Crystal record: Ni4SeTe3 (P-3m1)

This crystal was derived from Mn4SeTe3 (P-6m2) by replacing Mn by Ni, then rearranging the Se and Te atoms into a pattern of space group P-3m1.

Method
The geometry is from PBE (GPAW, 600 eV cutoff) under symmetry constraints. Values from the machine-learned potential MACE-MPA-0 follow a separate relaxation.

Computing times, on virtual CPUs of a shared server
Method | k-points | One run
PBE (GPAW) | 9×9×2 | 5.6 min on 8 CPUs
r2SCAN (VASP) | 9×9×2 | not given
MACE-MPA-0 | n/a | under 1 s on 1 CPU
One run is the wall time to compute the 16-atom cell from scratch, at fixed geometry with those k-points, plus any analysis of its bands, orbitals and charges, which differs between methods.

The density of states is a broadened average over interpolated bands, and can be 20% or more from the value at the Fermi level itself. The properties listed below are for a state with no moment on Ni. A review of the runs doubts the density of states, as the average over energy may be far from the value at the Fermi level itself, and can even change the other way.

Properties
Formation energy (eV/atom): PBE gives −0.185, MACE-MPA-0 gives −0.205
Volume per atom (Å³): PBE gives 17.73, MACE-MPA-0 gives 17.98
Bulk modulus (GPa): MACE-MPA-0 gives 99
Density of states within 0.4 eV of E_F (states/eV per atom): PBE gives 0.68

It has no band gap in PBE, and the states at the Fermi level are mainly Ni d.

Stability
At 0 K, MACE-MPA-0 finds no imaginary vibration in a supercell of 64 atoms.

Structure
The crystal is trigonal (P-3m1). Its primitive cell in POSCAR format:
Ni4SeTe3
1.0
3.9524 0 0
-1.9762 3.4229 0
0 0 20.9745
Ni Se Te
8 2 6
Direct
0 0 0.0568
0 0 0.5636
0 0 0.3102
0 0 0.8102
0 0 0.1829
0 0 0.6845
0 0 0.4375
0 0 0.936
0.6667 0.3333 0.9962
0.3333 0.6667 0.6242
0.6667 0.3333 0.503
0.6667 0.3333 0.2463
0.6667 0.3333 0.7453
0.3333 0.6667 0.1174
0.3333 0.6667 0.3742
0.3333 0.6667 0.8751